WNbMo2 (Fm-3m)

WNbMo2 was built from TiTaMo2 (Fm-3m; itself made from TiWMo2 by substitution) by replacing Ta by Nb, then replacing Ti by W.

Method
Structure relaxed by PBE in our DFT code. Relaxed separately: the machine-learned potential MACE-MPA-0 and PBEsol (Quantum ESPRESSO).

Computing times, on virtual CPUs of a shared Intel Xeon (Granite Rapids) server
Method | k-points | One run
PBE (our DFT code) | 9×9×9 | 12 s on 1 CPU
PBEsol (Quantum ESPRESSO) | 9×9×9 | not given
r2SCAN (our DFT code) | 9×9×9 | 8 s on 1 CPU
MACE-MPA-0 | n/a | under 1 s on 1 CPU
One run is the wall time to compute the 4-atom cell from scratch, at fixed geometry with those k-points, plus any analysis of its bands, orbitals and charges, which differs between methods.

The density of states is a broadened average over interpolated bands, and can be 20% or more from the value at the Fermi level itself. The Fermi velocity is from interpolated bands, which at times puts it 10 to 20% too low.

Structure
The crystal is cubic (Fm-3m). Its primitive cell in POSCAR format:
WNbMo2
1.0
0 3.1976 3.1976
3.1976 0 3.1976
3.1976 3.1976 0
W Mo Nb
1 2 1
Direct
0.5 0.5 0.5
0.25 0.25 0.25
0.75 0.75 0.75
0 0 0

Properties
Property | PBE | MACE-MPA-0 | PBEsol
Formation energy (eV/atom) | −0.107 | −0.103 | n/a
Volume per atom (Å³) | 16.35 | 16.40 | 15.85
Bulk modulus (GPa) | 249 | 317 | 268
Density of states at E_F (states/eV per atom) | 0.46 | n/a | 0.45
Shear modulus (GPa) | 111 | 122 | 119
Debye temperature from elasticity (K) | 400 | 422 | 413
Highest phonon at Γ (cm⁻¹) | 242 | 237 | n/a
Mean Fermi velocity (10⁵ m/s) | 7.2 | n/a | 7.5

It has no band gap in PBE. With 12×12×12 k-points in place of 9×9×9, PBE gives a density of states at E_F of 0.55 states/eV per atom and a mean Fermi velocity of 6.6 × 10⁵ m/s.

Stability
At 0 K, PBE finds no imaginary vibration at the zone centre.